Relaxed structures: W4C3

One point defect at a time was put into W4C3: C vacancy (site 2 of 2); W vacancy (4-fold site). The perfect cell has 35 atoms. Its lattice was held, and the atoms relaxed.

A neutral C vacancy (site 2 of 2) in W4C3 (I4/mmm), 35-atom cell, relaxed in r2SCAN:
{"group": "I4/m", "cell": {"a": 9.657, "c": 8.469}, "sites": [["C", "4d", 0, 0.5, 0.25], ["C", "8h", 0.1053, 0.6994, 0], ["C", "16i", 0.0976, 0.2005, 0.2487], ["W", "4c", 0, 0.5, 0], ["W", "4e", 0, 0, 0.2625], ["W", "8h", 0.0964, 0.1932, 0.5], ["W", "8h", 0.1062, 0.2093, 0], ["W", "16i", 0.1008, 0.705, 0.2592]]}

A neutral C vacancy (site 2 of 2) in W4C3 (I4/mmm), 35-atom cell, relaxed in PBEsol:
{"group": "I4/m", "cell": {"a": 9.616, "c": 8.449}, "sites": [["C", "4d", 0, 0.5, 0.25], ["C", "8h", 0.1068, 0.6984, 0], ["C", "16i", 0.0979, 0.2002, 0.2497], ["W", "4c", 0, 0.5, 0], ["W", "4e", 0, 0, 0.2587], ["W", "8h", 0.0962, 0.1932, 0.5], ["W", "8h", 0.1028, 0.2058, 0], ["W", "16i", 0.1009, 0.7037, 0.2544]]}

A neutral C vacancy (site 2 of 2) in W4C3 (I4/mmm), 35-atom cell, relaxed in r2SCAN+SOC:
{"group": "I4/m", "cell": {"a": 9.655, "c": 8.464}, "sites": [["C", "4d", 0, 0.5, 0.25], ["C", "8h", 0.1048, 0.6997, 0], ["C", "16i", 0.0975, 0.2006, 0.2485], ["W", "4c", 0, 0.5, 0], ["W", "4e", 0, 0, 0.2629], ["W", "8h", 0.0965, 0.1935, 0.5], ["W", "8h", 0.1068, 0.2101, 0], ["W", "16i", 0.1009, 0.7051, 0.2612]]}

A neutral W vacancy (4-fold site) in W4C3 (I4/mmm), 35-atom cell, relaxed in r2SCAN:
{"group": "C2/m", "cell": {"a": 13.657, "b": 8.469, "c": 9.657, "beta": 135.0}, "sites": [["C", "2c", 0, 0, 0.5], ["C", "4g", 0, 0.2281, 0], ["C", "4i", 0.1047, 0.5, 0.305], ["C", "4i", 0.2039, 0, 0.1007], ["C", "8j", 0.101, 0.2479, 0.8008], ["C", "8j", 0.1982, 0.2505, 0.5919], ["W", "2b", 0, 0.5, 0], ["W", "4h", 0, 0.2595, 0.5], ["W", "4i", 0.0917, 0.5, 0.7834], ["W", "4i", 0.1148, 0, 0.8096], ["W", "4i", 0.1912, 0.5, 0.6045], ["W", "4i", 0.2008, 0, 0.6063], ["W", "8j", 0.0931, 0.2606, 0.2817], ["W", "8j", 0.192, 0.2482, 0.0962]]}

A neutral W vacancy (4-fold site) in W4C3 (I4/mmm), 35-atom cell, relaxed in PBEsol:
{"group": "C2/m", "cell": {"a": 13.6, "b": 8.449, "c": 9.616, "beta": 135.0}, "sites": [["C", "2c", 0, 0, 0.5], ["C", "4g", 0, 0.229, 0], ["C", "4i", 0.1035, 0.5, 0.3035], ["C", "4i", 0.2017, 0, 0.1], ["C", "8j", 0.1019, 0.2486, 0.8015], ["C", "8j", 0.1986, 0.2505, 0.5927], ["W", "2b", 0, 0.5, 0], ["W", "4h", 0, 0.2559, 0.5], ["W", "4i", 0.0929, 0.5, 0.7856], ["W", "4i", 0.111, 0, 0.808], ["W", "4i", 0.1927, 0.5, 0.6032], ["W", "4i", 0.199, 0, 0.5999], ["W", "8j", 0.0932, 0.2584, 0.2829], ["W", "8j", 0.193, 0.2463, 0.0973]]}

A neutral W vacancy (4-fold site) in W4C3 (I4/mmm), 35-atom cell, relaxed in r2SCAN+SOC:
{"group": "C2/m", "cell": {"a": 13.654, "b": 8.464, "c": 9.655, "beta": 135.0}, "sites": [["C", "2c", 0, 0, 0.5], ["C", "4g", 0, 0.2275, 0], ["C", "4i", 0.1049, 0.5, 0.3054], ["C", "4i", 0.2042, 0, 0.1008], ["C", "8j", 0.1011, 0.2478, 0.8008], ["C", "8j", 0.1981, 0.2506, 0.5915], ["W", "2b", 0, 0.5, 0], ["W", "4h", 0, 0.2602, 0.5], ["W", "4i", 0.0918, 0.5, 0.7841], ["W", "4i", 0.1155, 0, 0.8102], ["W", "4i", 0.1913, 0.5, 0.6049], ["W", "4i", 0.201, 0, 0.6067], ["W", "8j", 0.0929, 0.2604, 0.2813], ["W", "8j", 0.1922, 0.2493, 0.0965]]}
